Orthorhombic Rb2AuBr3Cl from first principles

Rb2AuBr3Cl was modelled from Rb2AgBr3Cl (Amm2) by replacing Ag by Au.

Structure relaxed by r2SCAN in our DFT code. Relaxed separately: the hybrid HSE06 (our DFT code), PBEsol (our DFT code) and the machine-learned potential MACE-MPA-0.

Computing times, on virtual CPUs of a shared AMD EPYC server
Method | k-points | One run
r2SCAN (our DFT code) | 8×5×5 | 73 s on 1 CPU
r2SCAN (VASP) | 8×5×5 | not given
PBEsol (our DFT code) | 8×5×5 | 47 s on 1 CPU
MS-B86bl (VASP) | 8×5×5 | not given
r2SCAN+rVV10 (our DFT code) | 8×5×5 | 53 s on 1 CPU
HSE06 (our DFT code) | 8×5×5 | 61 s on 6 CPUs
MACE-MPA-0 | n/a | under 1 s on 1 CPU
One run is the wall time to compute the 7-atom cell from scratch, at fixed geometry with those k-points, plus any analysis of its bands, orbitals and charges, which differs between methods.

The formation energy's elemental references include the Br2 molecule. HSE06 tends to make a metal's bands too wide and its moments too large, so a GGA is often nearer to measurement. The density of states is a broadened average over interpolated bands, and can be 20% or more from the value at the Fermi level itself.

The crystal is orthorhombic (Amm2). Its primitive cell in fractional coordinates:
a, b, c = 4.464, 7.569, 7.569 Å; α, β, γ = 87.76°, 90°, 90°
Cl 0.5 0.9736 0.9736
Br 0.5 0.5138 0.5138
Br 0.5 0.5035 0.9966
Br 0.5 0.9966 0.5035
Rb 0 0.7611 0.2394
Rb 0 0.2394 0.7611
Au 0.5 0.7479 0.7479

At 0 K, r2SCAN finds no imaginary vibration at the zone centre.

Property | r2SCAN | HSE06 | PBEsol | MACE-MPA-0
Formation energy (eV/atom) | −1.376 | −1.231 | −1.223 | −1.283
Volume per atom (Å³) | 36.51 | 37.77 | 35.17 | 39.31
Bulk modulus (GPa) | n/a | n/a | 11 | 8
Density of states at E_F (states/eV per atom) | 0.48 | 0.45 | 0.43 | n/a
Shear modulus (GPa) | n/a | n/a | 6 | 5
Debye temperature from elasticity (K) | n/a | n/a | 123 | 106
Highest phonon at Γ (cm⁻¹) | 232 | 235 | 239 | 201

It has no band gap in r2SCAN, and the states at the Fermi level are mainly Br p and Au d. It has none in HSE06 either.